Relaxed structures: Hf2CN

The amount of Sn in Hf2CN was varied, by putting it in place of one Hf atom in cells of 28, 16 and 8 atoms. In each cell the atoms and the lattice relaxed.

Sn substituting for Hf in Hf2CN (R-3m), 7.14% Sn, relaxed in PBEsol (VASP):
{"group": "R3", "cell": {"a": 8.538, "c": 15.799}, "sites": [["C", "3a", 0, 0, 0.0715], ["C", "9b", 0.0475, 0.2382, 0.7378], ["C", "9b", 0.1405, 0.7149, 0.0718], ["Hf", "3a", 0, 0, 0.8201], ["Hf", "9b", 0.0464, 0.2357, 0.9889], ["Hf", "9b", 0.0508, 0.2402, 0.4875], ["Hf", "9b", 0.1439, 0.7126, 0.3219], ["Hf", "9b", 0.1457, 0.7171, 0.8203], ["N", "3a", 0, 0, 0.5707], ["N", "9b", 0.0473, 0.2384, 0.2367], ["N", "9b", 0.1425, 0.7143, 0.5712], ["Sn", "3a", 0, 0, 0.3291]]}

Sn substituting for Hf in Hf2CN (R-3m), 12.5% Sn, relaxed in PBEsol (VASP):
{"group": "R3m", "cell": {"a": 6.465, "c": 15.839}, "sites": [["C", "3a", 0, 0, 0.9996], ["C", "9b", 0.1688, 0.3376, 0.3334], ["Hf", "3a", 0, 0, 0.7476], ["Hf", "9b", 0.0032, 0.5016, 0.7497], ["Hf", "9b", 0.1673, 0.3346, 0.5833], ["N", "3a", 0, 0, 0.4998], ["N", "9b", 0.0024, 0.5012, 0.4982], ["Sn", "3a", 0, 0, 0.2591]]}

Sn substituting for Hf in Hf2CN (R-3m), 25% Sn, relaxed in PBEsol (VASP):
8
Lattice="-1.6322 -2.827 0 1.6322 -2.827 0 0 1.8847 11.3653" pbc="T T T"
N 0 0 0.614
Hf 0 -1.885 1.542
C 0 -3.769 3.05
Hf 0 0 4.217
N 0 -1.885 5.612
Hf 0 -3.769 6.936
C 0 0 8.149
Sn 0 -1.885 9.657
